Relaxed structures: SnS2

In strained SnS2, one S atom in 18 was replaced by P, Cl or Br. All runs used one cell of 27 atoms, in which the atoms and the lattice normal to the strained plane relaxed.

P substituting for S in SnS2 (P-3m1), under +1.6% of biaxial strain in the (0001) plane, 1 in 18, relaxed in PBE+D3(BJ):
{"group": "R3m", "cell": {"a": 11.184, "c": 16.541}, "sites": [["P", "3a", 0, 0, 0.985], ["S", "3a", 0, 0, 0.307], ["S", "3a", 0, 0, 0.6414], ["S", "9b", 0.2211, 0.4422, 0.7997], ["S", "9b", 0.2212, 0.1106, 0.8024], ["S", "9b", 0.2218, 0.1109, 0.4657], ["S", "18c", 0.0057, 0.3343, 0.3097], ["Sn", "9b", 0.1102, 0.2203, 0.8946], ["Sn", "9b", 0.1108, 0.5554, 0.8864], ["Sn", "9b", 0.1111, 0.2221, 0.5539]]}

Cl substituting for S in SnS2 (P-3m1), under +1.6% of biaxial strain in the (0001) plane, 1 in 18, relaxed in PBE+D3(BJ):
{"group": "R3m", "cell": {"a": 11.184, "c": 17.344}, "sites": [["Cl", "3a", 0, 0, 0.9769], ["S", "3a", 0, 0, 0.3072], ["S", "3a", 0, 0, 0.6414], ["S", "9b", 0.2162, 0.1081, 0.1357], ["S", "9b", 0.2208, 0.1104, 0.8056], ["S", "9b", 0.2222, 0.4444, 0.1387], ["S", "18c", 0.0006, 0.3326, 0.9738], ["Sn", "9b", 0.0996, 0.5498, 0.5507], ["Sn", "9b", 0.1106, 0.2212, 0.5567], ["Sn", "9b", 0.1106, 0.5553, 0.89]]}

Br substituting for S in SnS2 (P-3m1), under +1.6% of biaxial strain in the (0001) plane, 1 in 18, relaxed in PBE+D3(BJ):
{"group": "R3m", "cell": {"a": 11.184, "c": 17.537}, "sites": [["Br", "3a", 0, 0, 0.9849], ["S", "3a", 0, 0, 0.3058], ["S", "3a", 0, 0, 0.64], ["S", "9b", 0.2168, 0.1084, 0.1366], ["S", "9b", 0.2209, 0.1104, 0.806], ["S", "9b", 0.222, 0.444, 0.1388], ["S", "18c", 0.0004, 0.3335, 0.9726], ["Sn", "9b", 0.0993, 0.5497, 0.5506], ["Sn", "9b", 0.1102, 0.5551, 0.8898], ["Sn", "9b", 0.1106, 0.2212, 0.556]]}
